Relaxed structures: MgNbOsGa

In MgNbOsGa, one Mg atom in 8 was replaced by Ca or Sc. All runs used one cell of 32 atoms, in which the atoms and the lattice relaxed.

MgNbOsGa (F-43m), relaxed in HISS:
{"group": "F-43m", "cell": {"a": 6.232}, "sites": [["Ga", "4c", 0.25, 0.25, 0.25], ["Mg", "4a", 0, 0, 0], ["Nb", "4d", 0.25, 0.25, 0.75], ["Os", "4b", 0, 0, 0.5]]}

Ca substituting for Mg in MgNbOsGa (F-43m), 1 in 8, relaxed in r2SCAN:
{"group": "F-43m", "cell": {"a": 12.596}, "sites": [["Ca", "4a", 0, 0, 0], ["Ga", "16e", 0.1246, 0.1246, 0.3754], ["Ga", "16e", 0.128, 0.128, 0.872], ["Mg", "4b", 0, 0, 0.5], ["Mg", "24g", 0.0002, 0.25, 0.25], ["Nb", "16e", 0.1245, 0.1245, 0.6245], ["Nb", "16e", 0.1261, 0.1261, 0.1261], ["Os", "4c", 0.25, 0.25, 0.25], ["Os", "4d", 0.25, 0.25, 0.75], ["Os", "24f", 0, 0, 0.2518]]}

Ca substituting for Mg in MgNbOsGa (F-43m), 1 in 8, relaxed in PBEsol:
{"group": "F-43m", "cell": {"a": 12.54}, "sites": [["Ca", "4a", 0, 0, 0], ["Ga", "16e", 0.1246, 0.1246, 0.3754], ["Ga", "16e", 0.1277, 0.1277, 0.8723], ["Mg", "4b", 0, 0, 0.5], ["Mg", "24g", 0.0003, 0.25, 0.25], ["Nb", "16e", 0.1245, 0.1245, 0.6245], ["Nb", "16e", 0.1258, 0.1258, 0.1258], ["Os", "4c", 0.25, 0.25, 0.25], ["Os", "4d", 0.25, 0.25, 0.75], ["Os", "24f", 0, 0, 0.2517]]}

Ca substituting for Mg in MgNbOsGa (F-43m), 1 in 8, relaxed in HSE06:
{"group": "F-43m", "cell": {"a": 12.563}, "sites": [["Ca", "4a", 0, 0, 0], ["Ga", "16e", 0.1245, 0.1245, 0.3755], ["Ga", "16e", 0.1279, 0.1279, 0.8721], ["Mg", "4b", 0, 0, 0.5], ["Mg", "24g", 0.0001, 0.25, 0.25], ["Nb", "16e", 0.1245, 0.1245, 0.6245], ["Nb", "16e", 0.1262, 0.1262, 0.1262], ["Os", "4c", 0.25, 0.25, 0.25], ["Os", "4d", 0.25, 0.25, 0.75], ["Os", "24f", 0, 0, 0.2518]]}

Ca substituting for Mg in MgNbOsGa (F-43m), 1 in 8, relaxed in HISS:
{"group": "F-43m", "cell": {"a": 12.515}, "sites": [["Ca", "4a", 0, 0, 0], ["Ga", "16e", 0.1245, 0.1245, 0.3755], ["Ga", "16e", 0.1279, 0.1279, 0.8721], ["Mg", "4b", 0, 0, 0.5], ["Mg", "24g", 0, 0.25, 0.25], ["Nb", "16e", 0.1245, 0.1245, 0.6245], ["Nb", "16e", 0.1262, 0.1262, 0.1262], ["Os", "4c", 0.25, 0.25, 0.25], ["Os", "4d", 0.25, 0.25, 0.75], ["Os", "24f", 0, 0, 0.2517]]}

Sc substituting for Mg in MgNbOsGa (F-43m), 1 in 8, spin-polarized, relaxed in r2SCAN:
{"group": "F-43m", "cell": {"a": 12.567}, "sites": [["Ga", "16e", 0.1246, 0.1246, 0.3754], ["Ga", "16e", 0.1265, 0.1265, 0.8735], ["Mg", "4b", 0, 0, 0.5], ["Mg", "24g", 0, 0.25, 0.25], ["Nb", "16e", 0.1247, 0.1247, 0.6247], ["Nb", "16e", 0.1256, 0.1256, 0.1256], ["Os", "4c", 0.25, 0.25, 0.25], ["Os", "4d", 0.25, 0.25, 0.75], ["Os", "24f", 0, 0, 0.2504], ["Sc", "4a", 0, 0, 0]]}

Sc substituting for Mg in MgNbOsGa (F-43m), 1 in 8, spin-polarized, relaxed in PBEsol:
{"group": "F-43m", "cell": {"a": 12.512}, "sites": [["Ga", "16e", 0.1245, 0.1245, 0.3755], ["Ga", "16e", 0.1263, 0.1263, 0.8737], ["Mg", "4b", 0, 0, 0.5], ["Mg", "24g", 0.0002, 0.25, 0.25], ["Nb", "16e", 0.1248, 0.1248, 0.6248], ["Nb", "16e", 0.1253, 0.1253, 0.1253], ["Os", "4c", 0.25, 0.25, 0.25], ["Os", "4d", 0.25, 0.25, 0.75], ["Os", "24f", 0, 0, 0.2503], ["Sc", "4a", 0, 0, 0]]}
